Crystal record: LaAg2AlIn (I4mm)

LaAg2AlIn was built from LaAg2Al2 (I4/mmm) by making a 1 + 1 superlattice of Al and In (001) planes (on the ordered crystal's own axes).

How was it computed?
Structure relaxed by r2SCAN in the program VASP. Also run on that structure: the hybrid HSE06 (VASP). Relaxed separately: PBEsol (VASP) and the machine-learned potential PET-OMat-S.

Computing times, on virtual CPUs of a shared Intel Xeon server
Method | k-points | One run
r2SCAN (VASP) | 9×9×9 | not given
r2SCAN (GPAW) | 9×9×9 | 6 min on 8 CPUs
PBEsol (VASP) | 9×9×9 | not given
LAK (VASP) | 9×9×9 | not given
TM (VASP) | 9×9×9 | not given
HSE06 (VASP) | 8×8×8 | not given
PET-OMat-S | n/a | under 1 s on 1 CPU
One run is the wall time to compute the 5-atom cell from scratch, at fixed geometry with those k-points, plus any analysis of its bands, orbitals and charges, which differs between methods. HSE06 (VASP) takes its exact exchange from every second k-point along each axis.

HSE06 tends to make a metal's bands too wide and its moments too large, so a GGA is often nearer to measurement. The density of states is a broadened average over interpolated bands, and can be 20% or more from the value at the Fermi level itself. The k-mesh alone can make changes of about 3% in the density of states, so its trend here is hardly resolved.

Where are the atoms?
data_LaAg2AlIn
_symmetry_space_group_name_H-M 'I4mm'
_symmetry_Int_Tables_number 107
_cell_length_a 4.624
_cell_length_b 4.624
_cell_length_c 10.756
_cell_angle_alpha 90
_cell_angle_beta 90
_cell_angle_gamma 90
loop_
_atom_site_label
_atom_site_fract_x
_atom_site_fract_y
_atom_site_fract_z
In1 0 0 0.3843
Al1 0 0 0.6305
Ag1 0 0.5 0.2409
La1 0 0 0.0033

What is known of its stability?
At 0 K, PET-OMat-S finds no imaginary vibration in a supercell of 40 atoms.

What does the calculation predict?
Formation energy (eV/atom): r2SCAN gives −0.387, PBEsol gives −0.346, PET-OMat-S gives −0.334
Volume per atom (Å³): r2SCAN gives 23.00, PBEsol gives 22.29, PET-OMat-S gives 23.39
Bulk modulus (GPa): PET-OMat-S gives 67
Density of states within 0.4 eV of E_F (states/eV per atom): r2SCAN gives 0.57, HSE06 gives 0.48, PBEsol gives 0.62

It has no band gap in r2SCAN. It has none in HSE06 either.